Relaxed structures: In2Al3AsP4

Biaxial strain was applied to In2Al3AsP4 in the (0001) plane. Positive strain is tensile. Indices refer to the conventional cell of the ordered crystal (R3m). The atoms and the rest of the lattice relaxed, so that the only stress is the imposed one.

In2Al3AsP4 (R3m), relaxed in HSE06:
{"group": "R3m", "cell": {"a": 4.013, "c": 49.388}, "sites": [["Al", "3a", 0, 0, 0.4024], ["Al", "3a", 0, 0, 0.5983], ["Al", "3a", 0, 0, 0.7985], ["As", "3a", 0, 0, 0.6478], ["In", "3a", 0, 0, 0.0028], ["In", "3a", 0, 0, 0.1987], ["P", "3a", 0, 0, 0.0544], ["P", "3a", 0, 0, 0.2505], ["P", "3a", 0, 0, 0.4504], ["P", "3a", 0, 0, 0.8462]]}

In2Al3AsP4 (R3m), -1.6% biaxial strain in the (0001) plane, relaxed in HSE06:
{"group": "R3m", "cell": {"a": 3.949, "c": 49.82}, "sites": [["Al", "3a", 0, 0, 0.2013], ["Al", "3a", 0, 0, 0.4015], ["Al", "3a", 0, 0, 0.5974], ["As", "3a", 0, 0, 0.3525], ["In", "3a", 0, 0, 0.8009], ["In", "3a", 0, 0, 0.9969], ["P", "3a", 0, 0, 0.1541], ["P", "3a", 0, 0, 0.5498], ["P", "3a", 0, 0, 0.7497], ["P", "3a", 0, 0, 0.9458]]}

In2Al3AsP4 (R3m), -1.6% biaxial strain in the (0001) plane, relaxed in PBEsol:
{"group": "R3m", "cell": {"a": 3.94, "c": 49.718}, "sites": [["Al", "3a", 0, 0, 0.4025], ["Al", "3a", 0, 0, 0.5985], ["Al", "3a", 0, 0, 0.7987], ["As", "3a", 0, 0, 0.6474], ["In", "3a", 0, 0, 0.0032], ["In", "3a", 0, 0, 0.1991], ["P", "3a", 0, 0, 0.0542], ["P", "3a", 0, 0, 0.2503], ["P", "3a", 0, 0, 0.4502], ["P", "3a", 0, 0, 0.8459]]}

In2Al3AsP4 (R3m), -1.6% biaxial strain in the (0001) plane, relaxed in r2SCAN:
{"group": "R3m", "cell": {"a": 3.95, "c": 49.857}, "sites": [["Al", "3a", 0, 0, 0.2013], ["Al", "3a", 0, 0, 0.4014], ["Al", "3a", 0, 0, 0.5975], ["As", "3a", 0, 0, 0.3526], ["In", "3a", 0, 0, 0.8009], ["In", "3a", 0, 0, 0.9969], ["P", "3a", 0, 0, 0.1541], ["P", "3a", 0, 0, 0.5498], ["P", "3a", 0, 0, 0.7496], ["P", "3a", 0, 0, 0.9458]]}

In2Al3AsP4 (R3m), -0.8% biaxial strain in the (0001) plane, relaxed in HSE06:
{"group": "R3m", "cell": {"a": 3.981, "c": 49.601}, "sites": [["Al", "3a", 0, 0, 0.4025], ["Al", "3a", 0, 0, 0.5984], ["Al", "3a", 0, 0, 0.7986], ["As", "3a", 0, 0, 0.6476], ["In", "3a", 0, 0, 0.0029], ["In", "3a", 0, 0, 0.1989], ["P", "3a", 0, 0, 0.0543], ["P", "3a", 0, 0, 0.2504], ["P", "3a", 0, 0, 0.4503], ["P", "3a", 0, 0, 0.8461]]}

In2Al3AsP4 (R3m), -0.8% biaxial strain in the (0001) plane, relaxed in PBEsol:
{"group": "R3m", "cell": {"a": 3.972, "c": 49.483}, "sites": [["Al", "3a", 0, 0, 0.4024], ["Al", "3a", 0, 0, 0.5984], ["Al", "3a", 0, 0, 0.7986], ["As", "3a", 0, 0, 0.6476], ["In", "3a", 0, 0, 0.003], ["In", "3a", 0, 0, 0.199], ["P", "3a", 0, 0, 0.0543], ["P", "3a", 0, 0, 0.2504], ["P", "3a", 0, 0, 0.4504], ["P", "3a", 0, 0, 0.8461]]}

In2Al3AsP4 (R3m), -0.8% biaxial strain in the (0001) plane, relaxed in r2SCAN:
{"group": "R3m", "cell": {"a": 3.982, "c": 49.64}, "sites": [["Al", "3a", 0, 0, 0.4024], ["Al", "3a", 0, 0, 0.5985], ["Al", "3a", 0, 0, 0.7986], ["As", "3a", 0, 0, 0.6475], ["In", "3a", 0, 0, 0.0029], ["In", "3a", 0, 0, 0.199], ["P", "3a", 0, 0, 0.0543], ["P", "3a", 0, 0, 0.2505], ["P", "3a", 0, 0, 0.4503], ["P", "3a", 0, 0, 0.846]]}

In2Al3AsP4 (R3m), +0.8% biaxial strain in the (0001) plane, relaxed in HSE06:
{"group": "R3m", "cell": {"a": 4.045, "c": 49.18}, "sites": [["Al", "3a", 0, 0, 0.2016], ["Al", "3a", 0, 0, 0.4018], ["Al", "3a", 0, 0, 0.5977], ["As", "3a", 0, 0, 0.3521], ["In", "3a", 0, 0, 0.8014], ["In", "3a", 0, 0, 0.9974], ["P", "3a", 0, 0, 0.1536], ["P", "3a", 0, 0, 0.5494], ["P", "3a", 0, 0, 0.7494], ["P", "3a", 0, 0, 0.9455]]}

In2Al3AsP4 (R3m), +0.8% biaxial strain in the (0001) plane, relaxed in PBEsol:
{"group": "R3m", "cell": {"a": 4.037, "c": 49.028}, "sites": [["Al", "3a", 0, 0, 0.4022], ["Al", "3a", 0, 0, 0.5981], ["Al", "3a", 0, 0, 0.7984], ["As", "3a", 0, 0, 0.6479], ["In", "3a", 0, 0, 0.0026], ["In", "3a", 0, 0, 0.1986], ["P", "3a", 0, 0, 0.0545], ["P", "3a", 0, 0, 0.2506], ["P", "3a", 0, 0, 0.4506], ["P", "3a", 0, 0, 0.8464]]}

In2Al3AsP4 (R3m), +0.8% biaxial strain in the (0001) plane, relaxed in r2SCAN:
{"group": "R3m", "cell": {"a": 4.046, "c": 49.222}, "sites": [["Al", "3a", 0, 0, 0.2016], ["Al", "3a", 0, 0, 0.4017], ["Al", "3a", 0, 0, 0.5978], ["As", "3a", 0, 0, 0.3521], ["In", "3a", 0, 0, 0.8014], ["In", "3a", 0, 0, 0.9974], ["P", "3a", 0, 0, 0.1537], ["P", "3a", 0, 0, 0.5495], ["P", "3a", 0, 0, 0.7493], ["P", "3a", 0, 0, 0.9455]]}

In2Al3AsP4 (R3m), +1.6% biaxial strain in the (0001) plane, relaxed in HSE06:
{"group": "R3m", "cell": {"a": 4.077, "c": 48.977}, "sites": [["Al", "3a", 0, 0, 0.4022], ["Al", "3a", 0, 0, 0.5982], ["Al", "3a", 0, 0, 0.7984], ["As", "3a", 0, 0, 0.6481], ["In", "3a", 0, 0, 0.0024], ["In", "3a", 0, 0, 0.1984], ["P", "3a", 0, 0, 0.0546], ["P", "3a", 0, 0, 0.2507], ["P", "3a", 0, 0, 0.4507], ["P", "3a", 0, 0, 0.8465]]}

In2Al3AsP4 (R3m), +1.6% biaxial strain in the (0001) plane, relaxed in PBEsol:
{"group": "R3m", "cell": {"a": 4.069, "c": 48.81}, "sites": [["Al", "3a", 0, 0, 0.4021], ["Al", "3a", 0, 0, 0.598], ["Al", "3a", 0, 0, 0.7983], ["As", "3a", 0, 0, 0.6481], ["In", "3a", 0, 0, 0.0024], ["In", "3a", 0, 0, 0.1984], ["P", "3a", 0, 0, 0.0546], ["P", "3a", 0, 0, 0.2507], ["P", "3a", 0, 0, 0.4507], ["P", "3a", 0, 0, 0.8466]]}

In2Al3AsP4 (R3m), +1.6% biaxial strain in the (0001) plane, relaxed in r2SCAN:
{"group": "R3m", "cell": {"a": 4.078, "c": 49.021}, "sites": [["Al", "3a", 0, 0, 0.2016], ["Al", "3a", 0, 0, 0.4018], ["Al", "3a", 0, 0, 0.5978], ["As", "3a", 0, 0, 0.352], ["In", "3a", 0, 0, 0.8015], ["In", "3a", 0, 0, 0.9976], ["P", "3a", 0, 0, 0.1535], ["P", "3a", 0, 0, 0.5494], ["P", "3a", 0, 0, 0.7492], ["P", "3a", 0, 0, 0.9454]]}

In2Al3AsP4 (R3m), +1.6% biaxial strain in the (0001) plane, other dimensions held, relaxed in HSE06:
{"group": "R3m", "cell": {"a": 4.077, "c": 49.388}, "sites": [["Al", "3a", 0, 0, 0.4023], ["Al", "3a", 0, 0, 0.5983], ["Al", "3a", 0, 0, 0.7985], ["As", "3a", 0, 0, 0.648], ["In", "3a", 0, 0, 0.0025], ["In", "3a", 0, 0, 0.1985], ["P", "3a", 0, 0, 0.0544], ["P", "3a", 0, 0, 0.2506], ["P", "3a", 0, 0, 0.4506], ["P", "3a", 0, 0, 0.8464]]}

In2Al3AsP4 (R3m), +1.6% biaxial strain in the (0001) plane, other dimensions held, relaxed in PBEsol:
{"group": "R3m", "cell": {"a": 4.069, "c": 49.253}, "sites": [["Al", "3a", 0, 0, 0.4022], ["Al", "3a", 0, 0, 0.5982], ["Al", "3a", 0, 0, 0.7984], ["As", "3a", 0, 0, 0.648], ["In", "3a", 0, 0, 0.0025], ["In", "3a", 0, 0, 0.1985], ["P", "3a", 0, 0, 0.0545], ["P", "3a", 0, 0, 0.2506], ["P", "3a", 0, 0, 0.4506], ["P", "3a", 0, 0, 0.8465]]}

In2Al3AsP4 (R3m), +1.6% biaxial strain in the (0001) plane, other dimensions held, relaxed in r2SCAN:
{"group": "R3m", "cell": {"a": 4.078, "c": 49.429}, "sites": [["Al", "3a", 0, 0, 0.2015], ["Al", "3a", 0, 0, 0.4017], ["Al", "3a", 0, 0, 0.5978], ["As", "3a", 0, 0, 0.3521], ["In", "3a", 0, 0, 0.8015], ["In", "3a", 0, 0, 0.9976], ["P", "3a", 0, 0, 0.1536], ["P", "3a", 0, 0, 0.5495], ["P", "3a", 0, 0, 0.7493], ["P", "3a", 0, 0, 0.9455]]}
